Tetragonal Pd4Zn2InSn from first principles

The starting structure is a calculated one from the Open Quantum Materials Database.

Method
We optimised the atoms and lattice with plane-wave r2SCAN in our DFT code, keeping the symmetry. For comparison we relaxed it with the hybrid HSE06 (our DFT code), PBEsol (our DFT code) and the machine-learned potential PET-OMAD-S.

Computing times, on virtual CPUs of a shared AMD EPYC server
Method | k-points | One run
r2SCAN (our DFT code) | 8×8×6 | 64 s on 1 CPU
r2SCAN (VASP) | 8×8×6 | not given
PBEsol (our DFT code) | 8×8×6 | 46 s on 1 CPU
r2SCAN+SOC (our DFT code) | 8×8×6 | 78 s on 2 CPUs
HSE06 (our DFT code) | 7×7×5 | 49 s on 6 CPUs
PET-OMAD-S | n/a | under 1 s on 1 CPU
One run is the wall time to compute the 8-atom cell from scratch, at fixed geometry with those k-points, plus any analysis of its bands, orbitals and charges, which differs between methods.

HSE06 tends to make a metal's bands too wide and its moments too large, so a GGA is often nearer to measurement. The density of states is a broadened average over interpolated bands, and can be 20% or more from the value at the Fermi level itself.

Properties
Property | Method and value
Formation energy (eV/atom) | r2SCAN gives −0.521, HSE06 gives −0.687, PBEsol gives −0.520, PET-OMAD-S gives −0.528
Volume per atom (Å³) | r2SCAN gives 15.84, HSE06 gives 15.96, PBEsol gives 15.57, PET-OMAD-S gives 15.54
Bulk modulus (GPa) | PBEsol gives 152, PET-OMAD-S gives 139
Density of states at E_F (states/eV per atom) | r2SCAN gives 0.33, HSE06 gives 0.26, PBEsol gives 0.36
Highest phonon at Γ (cm⁻¹) | PBEsol gives 191, PET-OMAD-S gives 192

It has no band gap in r2SCAN. It has none in HSE06 either.

Stability
At 0 K, PET-OMAD-S finds no imaginary vibration in a supercell of 64 atoms.

Structure
The crystal is tetragonal, P4/mmm (No. 123), with a = 4.490 Å, c = 6.284 Å. Its sites are Zn 1a (0, 0, 0), 1d (1/2, 1/2, 1/2); Pd 4i (0, 1/2, 0.247); In 1b (0, 0, 1/2); Sn 1c (1/2, 1/2, 0).